Relaxed structures: SnPb3C2Ge2

Biaxial strain was applied to SnPb3C2Ge2 in the (001) plane. Positive strain is tensile. Indices refer to the conventional cell of the ordered crystal (Pmm2). On the tetragonal axes of the simpler crystal in which Pb and Sn aren't told apart, (001) is of the type {001}. The atoms and the rest of the lattice relaxed, so that the only stress is the imposed one.

SnPb3C2Ge2 (Pmm2), relaxed in r2SCAN:
{"group": "Pmm2", "cell": {"a": 3.894, "b": 4.139, "c": 12.022}, "sites": [["C", "1c", 0.5, 0, 0.1166], ["C", "1c", 0.5, 0, 0.6293], ["Ge", "1b", 0, 0.5, 0.3775], ["Ge", "1b", 0, 0.5, 0.8872], ["Pb", "1a", 0, 0, 0.5189], ["Pb", "1d", 0.5, 0.5, 0.2212], ["Pb", "1d", 0.5, 0.5, 0.7306], ["Sn", "1a", 0, 0, 0.0188]]}

SnPb3C2Ge2 (Pmm2), relaxed in r2SCAN+SOC:
{"group": "Pmm2", "cell": {"a": 3.925, "b": 4.114, "c": 11.933}, "sites": [["C", "1c", 0.5, 0, 0.1166], ["C", "1c", 0.5, 0, 0.6288], ["Ge", "1b", 0, 0.5, 0.3764], ["Ge", "1b", 0, 0.5, 0.8857], ["Pb", "1a", 0, 0, 0.5192], ["Pb", "1d", 0.5, 0.5, 0.2225], ["Pb", "1d", 0.5, 0.5, 0.7318], ["Sn", "1a", 0, 0, 0.019]]}

SnPb3C2Ge2 (Pmm2), -1.6% biaxial strain in the (001) plane, relaxed in r2SCAN:
{"group": "Pmm2", "cell": {"a": 3.831, "b": 4.073, "c": 12.221}, "sites": [["C", "1c", 0.5, 0, 0.1165], ["C", "1c", 0.5, 0, 0.6293], ["Ge", "1b", 0, 0.5, 0.3774], ["Ge", "1b", 0, 0.5, 0.887], ["Pb", "1a", 0, 0, 0.5191], ["Pb", "1d", 0.5, 0.5, 0.2212], ["Pb", "1d", 0.5, 0.5, 0.7307], ["Sn", "1a", 0, 0, 0.0188]]}

SnPb3C2Ge2 (Pmm2), -1.6% biaxial strain in the (001) plane, relaxed in PBEsol:
{"group": "Pmm2", "cell": {"a": 3.781, "b": 4.056, "c": 12.333}, "sites": [["C", "1c", 0.5, 0, 0.1166], ["C", "1c", 0.5, 0, 0.6299], ["Ge", "1b", 0, 0.5, 0.3778], ["Ge", "1b", 0, 0.5, 0.8876], ["Pb", "1a", 0, 0, 0.5207], ["Pb", "1d", 0.5, 0.5, 0.2189], ["Pb", "1d", 0.5, 0.5, 0.7289], ["Sn", "1a", 0, 0, 0.0197]]}

SnPb3C2Ge2 (Pmm2), -1.6% biaxial strain in the (001) plane, relaxed in r2SCAN+SOC:
{"group": "Pmm2", "cell": {"a": 3.863, "b": 4.048, "c": 12.137}, "sites": [["C", "1c", 0.5, 0, 0.1165], ["C", "1c", 0.5, 0, 0.6289], ["Ge", "1b", 0, 0.5, 0.3764], ["Ge", "1b", 0, 0.5, 0.8856], ["Pb", "1a", 0, 0, 0.5194], ["Pb", "1d", 0.5, 0.5, 0.2224], ["Pb", "1d", 0.5, 0.5, 0.7319], ["Sn", "1a", 0, 0, 0.019]]}

SnPb3C2Ge2 (Pmm2), -1.6% biaxial strain in the (001) plane, relaxed in HSE06:
{"group": "Pmm2", "cell": {"a": 3.773, "b": 4.084, "c": 12.19}, "sites": [["C", "1c", 0.5, 0, 0.1181], ["C", "1c", 0.5, 0, 0.6295], ["Ge", "1b", 0, 0.5, 0.3788], ["Ge", "1b", 0, 0.5, 0.8874], ["Pb", "1a", 0, 0, 0.5189], ["Pb", "1d", 0.5, 0.5, 0.2198], ["Pb", "1d", 0.5, 0.5, 0.7283], ["Sn", "1a", 0, 0, 0.0191]]}

SnPb3C2Ge2 (Pmm2), -0.8% biaxial strain in the (001) plane, relaxed in r2SCAN:
{"group": "Pmm2", "cell": {"a": 3.862, "b": 4.106, "c": 12.122}, "sites": [["C", "1c", 0.5, 0, 0.1166], ["C", "1c", 0.5, 0, 0.6293], ["Ge", "1b", 0, 0.5, 0.3774], ["Ge", "1b", 0, 0.5, 0.8871], ["Pb", "1a", 0, 0, 0.519], ["Pb", "1d", 0.5, 0.5, 0.2212], ["Pb", "1d", 0.5, 0.5, 0.7306], ["Sn", "1a", 0, 0, 0.0188]]}

SnPb3C2Ge2 (Pmm2), -0.8% biaxial strain in the (001) plane, relaxed in PBEsol:
{"group": "Pmm2", "cell": {"a": 3.811, "b": 4.089, "c": 12.187}, "sites": [["C", "1c", 0.5, 0, 0.1169], ["C", "1c", 0.5, 0, 0.6297], ["Ge", "1b", 0, 0.5, 0.3779], ["Ge", "1b", 0, 0.5, 0.8875], ["Pb", "1a", 0, 0, 0.52], ["Pb", "1d", 0.5, 0.5, 0.2194], ["Pb", "1d", 0.5, 0.5, 0.7289], ["Sn", "1a", 0, 0, 0.0196]]}

SnPb3C2Ge2 (Pmm2), -0.8% biaxial strain in the (001) plane, relaxed in r2SCAN+SOC:
{"group": "Pmm2", "cell": {"a": 3.894, "b": 4.081, "c": 12.033}, "sites": [["C", "1c", 0.5, 0, 0.1166], ["C", "1c", 0.5, 0, 0.6288], ["Ge", "1b", 0, 0.5, 0.3764], ["Ge", "1b", 0, 0.5, 0.8856], ["Pb", "1a", 0, 0, 0.5193], ["Pb", "1d", 0.5, 0.5, 0.2225], ["Pb", "1d", 0.5, 0.5, 0.7318], ["Sn", "1a", 0, 0, 0.019]]}

SnPb3C2Ge2 (Pmm2), -0.8% biaxial strain in the (001) plane, relaxed in HSE06:
{"group": "Pmm2", "cell": {"a": 3.804, "b": 4.118, "c": 12.104}, "sites": [["C", "1c", 0.5, 0, 0.1181], ["C", "1c", 0.5, 0, 0.6295], ["Ge", "1b", 0, 0.5, 0.3789], ["Ge", "1b", 0, 0.5, 0.8876], ["Pb", "1a", 0, 0, 0.519], ["Pb", "1d", 0.5, 0.5, 0.2197], ["Pb", "1d", 0.5, 0.5, 0.7282], ["Sn", "1a", 0, 0, 0.0192]]}

SnPb3C2Ge2 (Pmm2), +0.8% biaxial strain in the (001) plane, relaxed in r2SCAN:
{"group": "Pmm2", "cell": {"a": 3.925, "b": 4.172, "c": 11.924}, "sites": [["C", "1c", 0.5, 0, 0.1166], ["C", "1c", 0.5, 0, 0.6293], ["Ge", "1b", 0, 0.5, 0.3776], ["Ge", "1b", 0, 0.5, 0.8873], ["Pb", "1a", 0, 0, 0.5188], ["Pb", "1d", 0.5, 0.5, 0.2211], ["Pb", "1d", 0.5, 0.5, 0.7305], ["Sn", "1a", 0, 0, 0.0188]]}

SnPb3C2Ge2 (Pmm2), +0.8% biaxial strain in the (001) plane, relaxed in PBEsol:
{"group": "Pmm2", "cell": {"a": 3.873, "b": 4.155, "c": 11.964}, "sites": [["C", "1c", 0.5, 0, 0.117], ["C", "1c", 0.5, 0, 0.6296], ["Ge", "1b", 0, 0.5, 0.3781], ["Ge", "1b", 0, 0.5, 0.8877], ["Pb", "1a", 0, 0, 0.5197], ["Pb", "1d", 0.5, 0.5, 0.2194], ["Pb", "1d", 0.5, 0.5, 0.7288], ["Sn", "1a", 0, 0, 0.0196]]}

SnPb3C2Ge2 (Pmm2), +0.8% biaxial strain in the (001) plane, relaxed in r2SCAN+SOC:
{"group": "Pmm2", "cell": {"a": 3.957, "b": 4.146, "c": 11.829}, "sites": [["C", "1c", 0.5, 0, 0.1166], ["C", "1c", 0.5, 0, 0.6287], ["Ge", "1b", 0, 0.5, 0.3763], ["Ge", "1b", 0, 0.5, 0.8857], ["Pb", "1a", 0, 0, 0.519], ["Pb", "1d", 0.5, 0.5, 0.2226], ["Pb", "1d", 0.5, 0.5, 0.7319], ["Sn", "1a", 0, 0, 0.019]]}

SnPb3C2Ge2 (Pmm2), +0.8% biaxial strain in the (001) plane, relaxed in HSE06:
{"group": "Pmm2", "cell": {"a": 3.865, "b": 4.184, "c": 11.931}, "sites": [["C", "1c", 0.5, 0, 0.118], ["C", "1c", 0.5, 0, 0.6296], ["Ge", "1b", 0, 0.5, 0.379], ["Ge", "1b", 0, 0.5, 0.8878], ["Pb", "1a", 0, 0, 0.519], ["Pb", "1d", 0.5, 0.5, 0.2194], ["Pb", "1d", 0.5, 0.5, 0.728], ["Sn", "1a", 0, 0, 0.0192]]}

SnPb3C2Ge2 (Pmm2), +1.6% biaxial strain in the (001) plane, relaxed in r2SCAN:
{"group": "Pmm2", "cell": {"a": 3.956, "b": 4.205, "c": 11.825}, "sites": [["C", "1c", 0.5, 0, 0.1166], ["C", "1c", 0.5, 0, 0.6292], ["Ge", "1b", 0, 0.5, 0.3776], ["Ge", "1b", 0, 0.5, 0.8874], ["Pb", "1a", 0, 0, 0.5187], ["Pb", "1d", 0.5, 0.5, 0.2211], ["Pb", "1d", 0.5, 0.5, 0.7305], ["Sn", "1a", 0, 0, 0.0189]]}

SnPb3C2Ge2 (Pmm2), +1.6% biaxial strain in the (001) plane, relaxed in PBEsol:
{"group": "Pmm2", "cell": {"a": 3.904, "b": 4.188, "c": 11.86}, "sites": [["C", "1c", 0.5, 0, 0.1171], ["C", "1c", 0.5, 0, 0.6296], ["Ge", "1b", 0, 0.5, 0.3782], ["Ge", "1b", 0, 0.5, 0.8879], ["Pb", "1a", 0, 0, 0.5196], ["Pb", "1d", 0.5, 0.5, 0.2193], ["Pb", "1d", 0.5, 0.5, 0.7287], ["Sn", "1a", 0, 0, 0.0197]]}

SnPb3C2Ge2 (Pmm2), +1.6% biaxial strain in the (001) plane, relaxed in r2SCAN+SOC:
{"group": "Pmm2", "cell": {"a": 3.988, "b": 4.179, "c": 11.721}, "sites": [["C", "1c", 0.5, 0, 0.1167], ["C", "1c", 0.5, 0, 0.6287], ["Ge", "1b", 0, 0.5, 0.3762], ["Ge", "1b", 0, 0.5, 0.8856], ["Pb", "1a", 0, 0, 0.5189], ["Pb", "1d", 0.5, 0.5, 0.2228], ["Pb", "1d", 0.5, 0.5, 0.732], ["Sn", "1a", 0, 0, 0.0191]]}

SnPb3C2Ge2 (Pmm2), +1.6% biaxial strain in the (001) plane, relaxed in HSE06:
{"group": "Pmm2", "cell": {"a": 3.896, "b": 4.217, "c": 11.843}, "sites": [["C", "1c", 0.5, 0, 0.1179], ["C", "1c", 0.5, 0, 0.6297], ["Ge", "1b", 0, 0.5, 0.379], ["Ge", "1b", 0, 0.5, 0.888], ["Pb", "1a", 0, 0, 0.519], ["Pb", "1d", 0.5, 0.5, 0.2193], ["Pb", "1d", 0.5, 0.5, 0.728], ["Sn", "1a", 0, 0, 0.0192]]}

SnPb3C2Ge2 (Pmm2), +1.6% biaxial strain in the (001) plane, other dimensions held, relaxed in r2SCAN:
{"group": "Pmm2", "cell": {"a": 3.956, "b": 4.205, "c": 12.022}, "sites": [["C", "1c", 0.5, 0, 0.1162], ["C", "1c", 0.5, 0, 0.6291], ["Ge", "1b", 0, 0.5, 0.3776], ["Ge", "1b", 0, 0.5, 0.8875], ["Pb", "1a", 0, 0, 0.519], ["Pb", "1d", 0.5, 0.5, 0.2211], ["Pb", "1d", 0.5, 0.5, 0.7306], ["Sn", "1a", 0, 0, 0.0189]]}

SnPb3C2Ge2 (Pmm2), +1.6% biaxial strain in the (001) plane, other dimensions held, relaxed in PBEsol:
{"group": "Pmm2", "cell": {"a": 3.904, "b": 4.188, "c": 12.07}, "sites": [["C", "1c", 0.5, 0, 0.1166], ["C", "1c", 0.5, 0, 0.6294], ["Ge", "1b", 0, 0.5, 0.3781], ["Ge", "1b", 0, 0.5, 0.8879], ["Pb", "1a", 0, 0, 0.52], ["Pb", "1d", 0.5, 0.5, 0.2194], ["Pb", "1d", 0.5, 0.5, 0.7289], ["Sn", "1a", 0, 0, 0.0197]]}

SnPb3C2Ge2 (Pmm2), +1.6% biaxial strain in the (001) plane, other dimensions held, relaxed in r2SCAN+SOC:
{"group": "Pmm2", "cell": {"a": 3.988, "b": 4.179, "c": 11.933}, "sites": [["C", "1c", 0.5, 0, 0.1163], ["C", "1c", 0.5, 0, 0.6286], ["Ge", "1b", 0, 0.5, 0.3764], ["Ge", "1b", 0, 0.5, 0.8859], ["Pb", "1a", 0, 0, 0.5192], ["Pb", "1d", 0.5, 0.5, 0.2225], ["Pb", "1d", 0.5, 0.5, 0.732], ["Sn", "1a", 0, 0, 0.019]]}

SnPb3C2Ge2 (Pmm2), +1.6% biaxial strain in the (001) plane, other dimensions held, relaxed in HSE06:
{"group": "Pmm2", "cell": {"a": 3.896, "b": 4.217, "c": 12.018}, "sites": [["C", "1c", 0.5, 0, 0.1176], ["C", "1c", 0.5, 0, 0.6294], ["Ge", "1b", 0, 0.5, 0.3791], ["Ge", "1b", 0, 0.5, 0.8881], ["Pb", "1a", 0, 0, 0.5191], ["Pb", "1d", 0.5, 0.5, 0.2194], ["Pb", "1d", 0.5, 0.5, 0.7281], ["Sn", "1a", 0, 0, 0.0193]]}
